Crystal record: Hf2RePt (P4/mmm)

Hf2RePt was derived from Hf2MoPt (P4/mmm) by replacing Mo by Re.

We optimised the atoms and lattice with plane-wave r2SCAN in our DFT code, keeping the symmetry. We then ran RPA@r2SCAN (VASP) on the result. For comparison we relaxed it with the hybrid HSE06 (our DFT code) and PBEsol (our DFT code).

Computing times, on virtual CPUs of a shared AMD EPYC server
Method | k-points | One run
r2SCAN (our DFT code) | 12×12×6 | 58 s on 1 CPU
r2SCAN (VASP) | 12×12×6 | not given
PBEsol (our DFT code) | 12×12×6 | 41 s on 1 CPU
HSE06 (our DFT code) | 10×10×5 | 80 s on 4 CPUs
RPA@r2SCAN (VASP) | n/a | not given
One run is the wall time to compute the 4-atom cell from scratch, at fixed geometry with those k-points, plus any analysis of its bands, orbitals and charges, which differs between methods. The RPA's time for a cell covers about twenty starts of its program, on the primitive cell and several k-meshes, which count as one run.

The RPA's numerical error is about 5 meV per atom in a crystal with a clear gap and 15 in one without, or at times three times that, so it doesn't resolve smaller differences. HSE06 tends to make a metal's bands too wide and its moments too large, so a GGA is often nearer to measurement. The density of states is a broadened average over interpolated bands, and can be 20% or more from the value at the Fermi level itself.

data_Hf2RePt
_symmetry_space_group_name_H-M 'P4/mmm'
_symmetry_Int_Tables_number 123
_cell_length_a 3.328
_cell_length_b 3.328
_cell_length_c 6.393
_cell_angle_alpha 90
_cell_angle_beta 90
_cell_angle_gamma 90
loop_
_atom_site_label
_atom_site_fract_x
_atom_site_fract_y
_atom_site_fract_z
Re1 0.5 0.5 0
Hf1 0 0 0.244
Pt1 0.5 0.5 0.5

Formation energy (eV/atom): r2SCAN gives −0.830, HSE06 gives −0.880, PBEsol gives −0.741, RPA@r2SCAN gives −0.769
Volume per atom (Å³): r2SCAN gives 17.71, HSE06 gives 17.76, PBEsol gives 17.36
Bulk modulus (GPa): r2SCAN gives 207, HSE06 gives 207, PBEsol gives 211
Density of states at E_F (states/eV per atom): r2SCAN gives 0.45, HSE06 gives 0.36, PBEsol gives 0.49
Shear modulus (GPa): r2SCAN gives 85, HSE06 gives 93, PBEsol gives 83
Debye temperature from elasticity (K): r2SCAN gives 284, HSE06 gives 295, PBEsol gives 280
Highest phonon at Γ (cm⁻¹): HSE06 gives 210, PBEsol gives 199

It has no band gap in r2SCAN. It has none in HSE06 either.

At 0 K, PBEsol finds no imaginary vibration at the zone centre.